Relaxed structures: MnCo2Ge

In MnCo2Ge, a fraction x of the Mn atoms was replaced by V. Every composition used one cell of 12 atoms with 3 of these sites, and the atoms and the lattice relaxed.

MnCo2Ge (I4/mmm), spin-polarized, relaxed in r2SCAN:
{"group": "I4/mmm", "cell": {"a": 4.02, "c": 5.685}, "sites": [["Co", "4d", 0, 0.5, 0.25], ["Ge", "2b", 0, 0, 0.5], ["Mn", "2a", 0, 0, 0]]}

MnCo2Ge (I4/mmm), spin-polarized, relaxed in PBEsol:
{"group": "I4/mmm", "cell": {"a": 3.998, "c": 5.652}, "sites": [["Co", "4d", 0, 0.5, 0.25], ["Ge", "2b", 0, 0, 0.5], ["Mn", "2a", 0, 0, 0]]}

MnCo2Ge (started in I4/mmm), spin-polarized, relaxed in HSE06:
{"group": "Immm", "cell": {"a": 4.051, "b": 4.052, "c": 5.727}, "sites": [["Co", "4j", 0, 0.5, 0.25], ["Ge", "2c", 0, 0, 0.5], ["Mn", "2a", 0, 0, 0]]}

Mn2VCo6Ge3 (Immm), spin-polarized, relaxed in PBEsol:
{"group": "Immm", "cell": {"a": 4.02, "b": 5.654, "c": 12.048}, "sites": [["Co", "4h", 0, 0.2548, 0.5], ["Co", "8l", 0, 0.248, 0.1655], ["Ge", "2d", 0, 0.5, 0], ["Ge", "4j", 0, 0.5, 0.3327], ["Mn", "4i", 0, 0, 0.3335], ["V", "2a", 0, 0, 0]]}

MnV2Co6Ge3 (Immm), spin-polarized, relaxed in PBEsol:
{"group": "Immm", "cell": {"a": 4.035, "b": 5.648, "c": 12.096}, "sites": [["Co", "4g", 0, 0.2458, 0], ["Co", "8l", 0, 0.2529, 0.3321], ["Ge", "2b", 0, 0.5, 0.5], ["Ge", "4j", 0, 0.5, 0.166], ["Mn", "2c", 0, 0, 0.5], ["V", "4i", 0, 0, 0.1664]]}

VCo2Ge (I4/mmm), spin-polarized, relaxed in r2SCAN:
{"group": "I4/mmm", "cell": {"a": 4.047, "c": 5.723}, "sites": [["Co", "4d", 0, 0.5, 0.25], ["Ge", "2b", 0, 0, 0.5], ["V", "2a", 0, 0, 0]]}

VCo2Ge (I4/mmm), spin-polarized, relaxed in PBEsol:
{"group": "I4/mmm", "cell": {"a": 4.022, "c": 5.699}, "sites": [["Co", "4d", 0, 0.5, 0.25], ["Ge", "2b", 0, 0, 0.5], ["V", "2a", 0, 0, 0]]}
